Crystal record: BaCu2SiTe4 (P3221)

This crystal was built from BaCu2SiSe4 (P3221) by replacing Se by Te.

Method
HSE06: hybrid DFT (VASP), gave the structure
r2SCAN: meta-GGA DFT (VASP), relaxed for itself
PET-MAD-S 1.6: machine-learned potential, relaxed for itself
Hartree-Fock: Hartree-Fock theory (VASP), at the HSE06 geometry

Computing times, on virtual CPUs of a shared Intel Xeon server
Method | k-points | One run
HSE06 (VASP) | 3×3×1 | 18 min on 16 CPUs
r2SCAN (VASP) | 4×4×2 | 6.8 min on 16 CPUs
Hartree-Fock (VASP) | 2×2×1 | 5.3 min on 12 CPUs
PET-MAD-S 1.6 | n/a | under 1 s on 1 CPU
One run is the wall time to compute the 24-atom cell from scratch, at fixed geometry with those k-points, plus any analysis of its bands, orbitals and charges, which differs between methods. Semilocal runs correct the energies, forces and stresses of HSE06 (VASP) for a coarse k-mesh, and a single run's time leaves them out.

The Hartree-Fock k-mesh misses a band edge, which was reached by a step of 0.19 eV along the r2SCAN bands. Spin-orbit coupling is left out of the properties listed below, though the crystal holds Te. Hartree-Fock is exact exchange with no correlation, and so no screening. Hartree-Fock typically makes a semiconductor's gap 5.9 eV too wide. The HSE06 k-mesh is coarse, which can put its gap about 0.05 eV off.

Structure
data_BaCu2SiTe4
_symmetry_space_group_name_H-M 'P3221'
_symmetry_Int_Tables_number 154
_cell_length_a 6.956
_cell_length_b 6.956
_cell_length_c 17.404
_cell_angle_alpha 90
_cell_angle_beta 90
_cell_angle_gamma 120
loop_
_atom_site_label
_atom_site_fract_x
_atom_site_fract_y
_atom_site_fract_z
Si1 0.2828 0 0.1667
Cu1 0.4324 0.0797 0.4206
Te1 0.5233 0.0298 0.0541
Te2 0.2264 0.3301 0.172
Ba1 0 0.4657 0.3333

Si has 4 Te at 2.52 Å.

Stability
At 0 K, PET-MAD-S 1.6 finds no imaginary vibration at the zone centre.

Properties
Property | Method and value
Band gap (eV) | HSE06 gives 1.64, r2SCAN gives 1.04, Hartree-Fock gives 7.17
Formation energy (eV/atom) | HSE06 gives −0.681, r2SCAN gives −0.619, PET-MAD-S 1.6 gives −0.631
Volume per atom (Å³) | HSE06 gives 30.38, r2SCAN gives 30.17, PET-MAD-S 1.6 gives 29.98
Bulk modulus (GPa) | PET-MAD-S 1.6 gives 39
Harmonic-mean electron mass (m_e) | r2SCAN gives 0.511
Harmonic-mean hole mass (m_e) | r2SCAN gives 0.29

In HSE06 the gap is indirect.